Relaxed structures: Ga3AsSb2

In Ga3AsSb2, one As atom in 5 was replaced by Si, Se or Sn. All runs used one cell of 30 atoms, in which the atoms and the lattice relaxed.

Ga3AsSb2 (I-4m2), relaxed in PBE+D3 (CP2K):
{"group": "I-4m2", "cell": {"a": 4.269, "c": 18.125}, "sites": [["As", "2d", 0, 0.5, 0.75], ["Ga", "2a", 0, 0, 0], ["Ga", "4e", 0, 0, 0.3259], ["Sb", "4f", 0, 0.5, 0.087]]}

Si substituting for As in Ga3AsSb2 (I-4m2), 1 in 5, relaxed in r2SCAN (VASP):
{"group": "I-4", "cell": {"a": 9.458, "c": 17.86}, "sites": [["As", "8g", 0.0993, 0.1993, 0.2508], ["Ga", "2b", 0, 0, 0.5], ["Ga", "4e", 0, 0, 0.1738], ["Ga", "8g", 0.0975, 0.6951, 0.6776], ["Ga", "8g", 0.0994, 0.7, 0.9991], ["Ga", "8g", 0.1018, 0.6998, 0.3255], ["Sb", "4f", 0, 0.5, 0.087], ["Sb", "8g", 0.0982, 0.2003, 0.5874], ["Sb", "8g", 0.1023, 0.2011, 0.9126], ["Si", "2d", 0, 0.5, 0.75]]}

Si substituting for As in Ga3AsSb2 (I-4m2), 1 in 5, relaxed in PBEsol (GPAW):
{"group": "I-4", "cell": {"a": 9.453, "c": 17.823}, "sites": [["As", "8g", 0.0988, 0.6994, 0.5007], ["Ga", "2d", 0, 0.5, 0.75], ["Ga", "4f", 0, 0.5, 0.0767], ["Ga", "8g", 0.0978, 0.1959, 0.9272], ["Ga", "8g", 0.0993, 0.2001, 0.2491], ["Ga", "8g", 0.1019, 0.1997, 0.576], ["Sb", "4e", 0, 0, 0.3368], ["Sb", "8g", 0.0982, 0.7003, 0.8373], ["Sb", "8g", 0.1025, 0.7012, 0.1628], ["Si", "2a", 0, 0, 0]]}

Si substituting for As in Ga3AsSb2 (I-4m2), 1 in 5, relaxed in PBE+D3 (CP2K):
{"group": "I-4", "cell": {"a": 9.547, "c": 18.007}, "sites": [["As", "8g", 0.0994, 0.199, 0.2505], ["Ga", "2b", 0, 0, 0.5], ["Ga", "4e", 0, 0, 0.1729], ["Ga", "8g", 0.0972, 0.695, 0.6778], ["Ga", "8g", 0.1003, 0.7, 0], ["Ga", "8g", 0.1016, 0.7002, 0.3256], ["Sb", "4f", 0, 0.5, 0.0874], ["Sb", "8g", 0.098, 0.2005, 0.5875], ["Sb", "8g", 0.1014, 0.2024, 0.9127], ["Si", "2d", 0, 0.5, 0.75]]}

Se substituting for As in Ga3AsSb2 (I-4m2), 1 in 5, relaxed in r2SCAN (VASP):
{"group": "I-4", "cell": {"a": 9.53, "c": 17.919}, "sites": [["As", "8g", 0.0979, 0.2009, 0.2493], ["Ga", "2b", 0, 0, 0.5], ["Ga", "4e", 0, 0, 0.1749], ["Ga", "8g", 0.0997, 0.6991, 0.0008], ["Ga", "8g", 0.1001, 0.6996, 0.3254], ["Ga", "8g", 0.1045, 0.7089, 0.6718], ["Sb", "4f", 0, 0.5, 0.0877], ["Sb", "8g", 0.0985, 0.199, 0.9132], ["Sb", "8g", 0.1017, 0.2, 0.5868], ["Se", "2d", 0, 0.5, 0.75]]}

Se substituting for As in Ga3AsSb2 (I-4m2), 1 in 5, relaxed in PBEsol (GPAW):
{"group": "I-4", "cell": {"a": 9.513, "c": 17.895}, "sites": [["As", "8g", 0.0986, 0.2009, 0.2492], ["Ga", "2b", 0, 0, 0.5], ["Ga", "4e", 0, 0, 0.1745], ["Ga", "8g", 0.0996, 0.6999, 0.3258], ["Ga", "8g", 0.1001, 0.6992, 0.0009], ["Ga", "8g", 0.1041, 0.7078, 0.6716], ["Sb", "4f", 0, 0.5, 0.0875], ["Sb", "8g", 0.0981, 0.1991, 0.9134], ["Sb", "8g", 0.1016, 0.2, 0.5867], ["Se", "2d", 0, 0.5, 0.75]]}

Se substituting for As in Ga3AsSb2 (I-4m2), 1 in 5, relaxed in PBE+D3 (CP2K):
{"group": "I-4", "cell": {"a": 9.613, "c": 18.087}, "sites": [["As", "8g", 0.0986, 0.2014, 0.2491], ["Ga", "2b", 0, 0, 0.5], ["Ga", "4e", 0, 0, 0.1751], ["Ga", "8g", 0.0992, 0.6995, 0.3258], ["Ga", "8g", 0.1004, 0.6995, 0], ["Ga", "8g", 0.1054, 0.7075, 0.672], ["Sb", "4f", 0, 0.5, 0.0869], ["Sb", "8g", 0.0983, 0.1983, 0.9132], ["Sb", "8g", 0.1009, 0.1998, 0.5873], ["Se", "2d", 0, 0.5, 0.75]]}

Sn substituting for As in Ga3AsSb2 (I-4m2), 1 in 5, relaxed in r2SCAN (VASP):
{"group": "I-4", "cell": {"a": 9.527, "c": 17.936}, "sites": [["As", "8g", 0.0921, 0.2008, 0.2504], ["Ga", "2b", 0, 0, 0.5], ["Ga", "4e", 0, 0, 0.1733], ["Ga", "8g", 0.0967, 0.6985, 0.9983], ["Ga", "8g", 0.1046, 0.6977, 0.3256], ["Ga", "8g", 0.1049, 0.7118, 0.6735], ["Sb", "4f", 0, 0.5, 0.0871], ["Sb", "8g", 0.1006, 0.199, 0.5866], ["Sb", "8g", 0.1046, 0.1988, 0.9136], ["Sn", "2d", 0, 0.5, 0.75]]}

Sn substituting for As in Ga3AsSb2 (I-4m2), 1 in 5, relaxed in PBEsol (GPAW):
{"group": "I-4", "cell": {"a": 9.513, "c": 17.892}, "sites": [["As", "8g", 0.0917, 0.2004, 0.2504], ["Ga", "2b", 0, 0, 0.5], ["Ga", "4e", 0, 0, 0.1727], ["Ga", "8g", 0.0966, 0.6983, 0.9983], ["Ga", "8g", 0.1046, 0.7111, 0.6733], ["Ga", "8g", 0.1052, 0.6975, 0.3259], ["Sb", "4f", 0, 0.5, 0.0871], ["Sb", "8g", 0.1005, 0.1991, 0.5864], ["Sb", "8g", 0.1048, 0.199, 0.9138], ["Sn", "2d", 0, 0.5, 0.75]]}

Sn substituting for As in Ga3AsSb2 (I-4m2), 1 in 5, relaxed in PBE+D3 (CP2K):
{"group": "I-4", "cell": {"a": 9.618, "c": 18.088}, "sites": [["As", "8g", 0.0918, 0.2005, 0.2502], ["Ga", "2b", 0, 0, 0.5], ["Ga", "4e", 0, 0, 0.1726], ["Ga", "8g", 0.0965, 0.6974, 0.9974], ["Ga", "8g", 0.1048, 0.6974, 0.3256], ["Ga", "8g", 0.1058, 0.7118, 0.6733], ["Sb", "4f", 0, 0.5, 0.087], ["Sb", "8g", 0.1002, 0.1986, 0.587], ["Sb", "8g", 0.1056, 0.1984, 0.914], ["Sn", "2d", 0, 0.5, 0.75]]}
